Relaxed structures: NaAg2TlSe2

In NaAg2TlSe2, one Se atom in 18 was replaced by As or Br. All runs used one cell of 54 atoms, in which the atoms and the lattice relaxed.

NaAg2TlSe2 (P-3m1), relaxed in r2SCAN:
{"group": "P-3m1", "cell": {"a": 4.512, "c": 8.315}, "sites": [["Ag", "2d", "1/3", "2/3", 0.2436], ["Na", "1a", 0, 0, 0], ["Se", "2d", "1/3", "2/3", 0.7792], ["Tl", "1b", 0, 0, 0.5]]}

NaAg2TlSe2 (P-3m1), relaxed in PBEsol:
{"group": "P-3m1", "cell": {"a": 4.448, "c": 8.249}, "sites": [["Ag", "2d", "1/3", "2/3", 0.2502], ["Na", "1a", 0, 0, 0], ["Se", "2d", "1/3", "2/3", 0.7756], ["Tl", "1b", 0, 0, 0.5]]}

As substituting for Se in NaAg2TlSe2 (P-3m1), 1 in 18, relaxed in r2SCAN:
{"group": "R3m", "cell": {"a": 13.442, "c": 25.19}, "sites": [["Ag", "3a", 0, 0, 0.3596], ["Ag", "3a", 0, 0, 0.6952], ["Ag", "3a", 0, 0, 0.9854], ["Ag", "9b", 0.108, 0.2159, 0.8589], ["Ag", "9b", 0.1104, 0.5552, 0.8604], ["Ag", "9b", 0.111, 0.5555, 0.1901], ["Ag", "18c", 0.0002, 0.3295, 0.0327], ["As", "3a", 0, 0, 0.8768], ["Na", "9b", 0.2066, 0.1033, 0.1097], ["Na", "9b", 0.2205, 0.1103, 0.7791], ["Na", "9b", 0.2218, 0.4436, 0.1094], ["Se", "3a", 0, 0, 0.1921], ["Se", "3a", 0, 0, 0.5179], ["Se", "9b", 0.1061, 0.2121, 0.0375], ["Se", "9b", 0.1097, 0.5549, 0.0355], ["Se", "9b", 0.1098, 0.2196, 0.7115], ["Se", "18c", 0.0014, 0.3345, 0.8485], ["Tl", "9b", 0.2115, 0.423, 0.6096], ["Tl", "9b", 0.2174, 0.4349, 0.9466], ["Tl", "9b", 0.2218, 0.4436, 0.2802]]}

As substituting for Se in NaAg2TlSe2 (P-3m1), 1 in 18, relaxed in PBEsol:
{"group": "R3m", "cell": {"a": 13.254, "c": 24.947}, "sites": [["Ag", "3a", 0, 0, 0.356], ["Ag", "3a", 0, 0, 0.6921], ["Ag", "3a", 0, 0, 0.9862], ["Ag", "9b", 0.1087, 0.2175, 0.861], ["Ag", "9b", 0.1102, 0.5551, 0.8626], ["Ag", "9b", 0.1109, 0.5555, 0.1924], ["Ag", "18c", 0.0039, 0.3372, 0.6974], ["As", "3a", 0, 0, 0.8778], ["Na", "9b", 0.2076, 0.1038, 0.1103], ["Na", "9b", 0.2194, 0.1097, 0.7795], ["Na", "9b", 0.222, 0.111, 0.4423], ["Se", "3a", 0, 0, 0.194], ["Se", "3a", 0, 0, 0.5198], ["Se", "9b", 0.1058, 0.2115, 0.0363], ["Se", "9b", 0.1098, 0.2196, 0.7111], ["Se", "9b", 0.1099, 0.5549, 0.0338], ["Se", "18c", 0.0013, 0.3346, 0.8488], ["Tl", "9b", 0.2112, 0.4223, 0.6099], ["Tl", "9b", 0.2169, 0.4337, 0.9464], ["Tl", "9b", 0.2218, 0.4436, 0.2799]]}

Br substituting for Se in NaAg2TlSe2 (P-3m1), 1 in 18, relaxed in r2SCAN:
{"group": "R3m", "cell": {"a": 13.551, "c": 25.069}, "sites": [["Ag", "3a", 0, 0, 0.0307], ["Ag", "3a", 0, 0, 0.3609], ["Ag", "3a", 0, 0, 0.6913], ["Ag", "9b", 0.0921, 0.5461, 0.1948], ["Ag", "9b", 0.1096, 0.2192, 0.1961], ["Ag", "9b", 0.1111, 0.5555, 0.5271], ["Ag", "18c", 0.0002, 0.333, 0.6957], ["Br", "3a", 0, 0, 0.5104], ["Na", "9b", 0.2163, 0.1082, 0.7767], ["Na", "9b", 0.2178, 0.4356, 0.1102], ["Na", "9b", 0.2214, 0.1107, 0.1108], ["Se", "3a", 0, 0, 0.1826], ["Se", "3a", 0, 0, 0.8515], ["Se", "9b", 0.1108, 0.2216, 0.7035], ["Se", "9b", 0.1109, 0.5555, 0.7034], ["Se", "9b", 0.111, 0.5555, 0.0387], ["Se", "18c", 0.0004, 0.3303, 0.1836], ["Tl", "9b", 0.2178, 0.1089, 0.9458], ["Tl", "9b", 0.2182, 0.4365, 0.2802], ["Tl", "9b", 0.222, 0.444, 0.9451]]}

Br substituting for Se in NaAg2TlSe2 (P-3m1), 1 in 18, relaxed in PBEsol:
{"group": "R3m", "cell": {"a": 13.359, "c": 24.813}, "sites": [["Ag", "3a", 0, 0, 0.0241], ["Ag", "3a", 0, 0, 0.3621], ["Ag", "3a", 0, 0, 0.6919], ["Ag", "9b", 0.0964, 0.5482, 0.5319], ["Ag", "9b", 0.1099, 0.2197, 0.5308], ["Ag", "9b", 0.111, 0.5555, 0.8623], ["Ag", "18c", 0.0002, 0.3331, 0.0267], ["Br", "3a", 0, 0, 0.8449], ["Na", "9b", 0.218, 0.436, 0.4434], ["Na", "9b", 0.2189, 0.1094, 0.1105], ["Na", "9b", 0.222, 0.111, 0.444], ["Se", "3a", 0, 0, 0.1855], ["Se", "3a", 0, 0, 0.5172], ["Se", "9b", 0.1108, 0.5554, 0.0359], ["Se", "9b", 0.1109, 0.2218, 0.0355], ["Se", "9b", 0.111, 0.5555, 0.3702], ["Se", "18c", 0.0005, 0.3311, 0.5183], ["Tl", "9b", 0.2174, 0.1087, 0.279], ["Tl", "9b", 0.2187, 0.4375, 0.6132], ["Tl", "9b", 0.222, 0.444, 0.278]]}
